Relaxed structures: Ti2MnRh2CuGa2

In Ti2MnRh2CuGa2, every Cu atom was replaced by Ni, Pd or Au. Each began in the structure of Ti2MnRh2CuGa2, and the atoms and the lattice relaxed within its symmetry.

Ti2MnRh2CuGa2 (P-4m2), relaxed in PBEsol (our DFT code):
{"group": "P-4m2", "cell": {"a": 4.189, "c": 6.042}, "sites": [["Cu", "1c", 0.5, 0.5, 0.5], ["Ga", "2g", 0, 0.5, 0.7515], ["Mn", "1a", 0, 0, 0], ["Rh", "1b", 0.5, 0.5, 0], ["Rh", "1d", 0, 0, 0.5], ["Ti", "2g", 0, 0.5, 0.2388]]}

Ti2MnRh2CuGa2 (P-4m2), relaxed in mBEEF (VASP):
{"group": "P-4m2", "cell": {"a": 4.201, "c": 6.052}, "sites": [["Cu", "1c", 0.5, 0.5, 0.5], ["Ga", "2g", 0, 0.5, 0.7542], ["Mn", "1a", 0, 0, 0], ["Rh", "1b", 0.5, 0.5, 0], ["Rh", "1d", 0, 0, 0.5], ["Ti", "2g", 0, 0.5, 0.2398]]}

Ti2MnRh2CuGa2 (P-4m2), relaxed in HSE06 (our DFT code):
{"group": "P-4m2", "cell": {"a": 4.209, "c": 6.074}, "sites": [["Cu", "1c", 0.5, 0.5, 0.5], ["Ga", "2g", 0, 0.5, 0.7552], ["Mn", "1a", 0, 0, 0], ["Rh", "1b", 0.5, 0.5, 0], ["Rh", "1d", 0, 0, 0.5], ["Ti", "2g", 0, 0.5, 0.2364]]}

Ti2MnRh2CuGa2 (P-4m2), relaxed in HSE12+SOC (our DFT code):
{"group": "P-4m2", "cell": {"a": 4.205, "c": 6.067}, "sites": [["Cu", "1c", 0.5, 0.5, 0.5], ["Ga", "2g", 0, 0.5, 0.7558], ["Mn", "1a", 0, 0, 0], ["Rh", "1b", 0.5, 0.5, 0], ["Rh", "1d", 0, 0, 0.5], ["Ti", "2g", 0, 0.5, 0.2363]]}

Ti2MnRh2CuGa2 (P-4m2), relaxed in AM05 (SIESTA):
{"group": "P-4m2", "cell": {"a": 4.195, "c": 6.056}, "sites": [["Cu", "1c", 0.5, 0.5, 0.5], ["Ga", "2g", 0, 0.5, 0.7513], ["Mn", "1a", 0, 0, 0], ["Rh", "1b", 0.5, 0.5, 0], ["Rh", "1d", 0, 0, 0.5], ["Ti", "2g", 0, 0.5, 0.2388]]}

Ti2MnRh2NiGa2 (P-4m2), relaxed in PBEsol (our DFT code):
{"group": "P-4m2", "cell": {"a": 4.168, "c": 6.007}, "sites": [["Ga", "2g", 0, 0.5, 0.7511], ["Mn", "1a", 0, 0, 0], ["Ni", "1c", 0.5, 0.5, 0.5], ["Rh", "1b", 0.5, 0.5, 0], ["Rh", "1d", 0, 0, 0.5], ["Ti", "2g", 0, 0.5, 0.2424]]}

Ti2MnRh2NiGa2 (P-4m2), relaxed in HSE12+SOC (our DFT code):
{"group": "P-4m2", "cell": {"a": 4.153, "c": 6.095}, "sites": [["Ga", "2g", 0, 0.5, 0.7558], ["Mn", "1a", 0, 0, 0], ["Ni", "1c", 0.5, 0.5, 0.5], ["Rh", "1b", 0.5, 0.5, 0], ["Rh", "1d", 0, 0, 0.5], ["Ti", "2g", 0, 0.5, 0.2393]]}

Ti2MnRh2PdGa2 (P-4m2), relaxed in PBEsol (our DFT code):
{"group": "P-4m2", "cell": {"a": 4.186, "c": 6.191}, "sites": [["Ga", "2g", 0, 0.5, 0.7584], ["Mn", "1a", 0, 0, 0], ["Pd", "1c", 0.5, 0.5, 0.5], ["Rh", "1b", 0.5, 0.5, 0], ["Rh", "1d", 0, 0, 0.5], ["Ti", "2g", 0, 0.5, 0.2339]]}

Ti2MnRh2PdGa2 (P-4m2), relaxed in HSE12+SOC (our DFT code):
{"group": "P-4m2", "cell": {"a": 4.185, "c": 6.241}, "sites": [["Ga", "2g", 0, 0.5, 0.7625], ["Mn", "1a", 0, 0, 0], ["Pd", "1c", 0.5, 0.5, 0.5], ["Rh", "1b", 0.5, 0.5, 0], ["Rh", "1d", 0, 0, 0.5], ["Ti", "2g", 0, 0.5, 0.2331]]}

Ti2MnRh2AuGa2 (P-4m2), relaxed in PBEsol (our DFT code):
{"group": "P-4m2", "cell": {"a": 4.107, "c": 6.624}, "sites": [["Au", "1c", 0.5, 0.5, 0.5], ["Ga", "2g", 0, 0.5, 0.767], ["Mn", "1a", 0, 0, 0], ["Rh", "1b", 0.5, 0.5, 0], ["Rh", "1d", 0, 0, 0.5], ["Ti", "2g", 0, 0.5, 0.2256]]}

Ti2MnRh2AuGa2 (P-4m2), relaxed in mBEEF (VASP):
{"group": "P-4m2", "cell": {"a": 4.168, "c": 6.47}, "sites": [["Au", "1c", 0.5, 0.5, 0.5], ["Ga", "2g", 0, 0.5, 0.7669], ["Mn", "1a", 0, 0, 0], ["Rh", "1b", 0.5, 0.5, 0], ["Rh", "1d", 0, 0, 0.5], ["Ti", "2g", 0, 0.5, 0.2298]]}

Ti2MnRh2AuGa2 (P-4m2), relaxed in HSE06 (our DFT code):
{"group": "P-4m2", "cell": {"a": 4.237, "c": 6.295}, "sites": [["Au", "1c", 0.5, 0.5, 0.5], ["Ga", "2g", 0, 0.5, 0.766], ["Mn", "1a", 0, 0, 0], ["Rh", "1b", 0.5, 0.5, 0], ["Rh", "1d", 0, 0, 0.5], ["Ti", "2g", 0, 0.5, 0.2301]]}

Ti2MnRh2AuGa2 (P-4m2), relaxed in HSE12+SOC (our DFT code):
{"group": "P-4m2", "cell": {"a": 4.234, "c": 6.273}, "sites": [["Au", "1c", 0.5, 0.5, 0.5], ["Ga", "2g", 0, 0.5, 0.7661], ["Mn", "1a", 0, 0, 0], ["Rh", "1b", 0.5, 0.5, 0], ["Rh", "1d", 0, 0, 0.5], ["Ti", "2g", 0, 0.5, 0.2306]]}

Ti2MnRh2AuGa2 (P-4m2), relaxed in AM05 (SIESTA):
{"group": "P-4m2", "cell": {"a": 4.171, "c": 6.453}, "sites": [["Au", "1c", 0.5, 0.5, 0.5], ["Ga", "2g", 0, 0.5, 0.7647], ["Mn", "1a", 0, 0, 0], ["Rh", "1b", 0.5, 0.5, 0], ["Rh", "1d", 0, 0, 0.5], ["Ti", "2g", 0, 0.5, 0.228]]}

Ti2MnRh2AuGa2 (P-4m2), held on the lattice of Ti2MnRh2CuGa2, relaxed in r2SCAN (our DFT code):
{"group": "P-4m2", "cell": {"a": 4.212, "c": 6.066}, "sites": [["Au", "1c", 0.5, 0.5, 0.5], ["Ga", "2g", 0, 0.5, 0.7632], ["Mn", "1a", 0, 0, 0], ["Rh", "1b", 0.5, 0.5, 0], ["Rh", "1d", 0, 0, 0.5], ["Ti", "2g", 0, 0.5, 0.2327]]}

Ti2MnRh2AuGa2 (P-4m2), held on the lattice of Ti2MnRh2CuGa2, relaxed in PBEsol (our DFT code):
{"group": "P-4m2", "cell": {"a": 4.189, "c": 6.042}, "sites": [["Au", "1c", 0.5, 0.5, 0.5], ["Ga", "2g", 0, 0.5, 0.7621], ["Mn", "1a", 0, 0, 0], ["Rh", "1b", 0.5, 0.5, 0], ["Rh", "1d", 0, 0, 0.5], ["Ti", "2g", 0, 0.5, 0.2317]]}

Ti2MnRh2AuGa2 (P-4m2), held on the lattice of Ti2MnRh2CuGa2, relaxed in HSE12+SOC (our DFT code):
{"group": "P-4m2", "cell": {"a": 4.205, "c": 6.068}, "sites": [["Au", "1c", 0.5, 0.5, 0.5], ["Ga", "2g", 0, 0.5, 0.7644], ["Mn", "1a", 0, 0, 0], ["Rh", "1b", 0.5, 0.5, 0], ["Rh", "1d", 0, 0, 0.5], ["Ti", "2g", 0, 0.5, 0.2322]]}
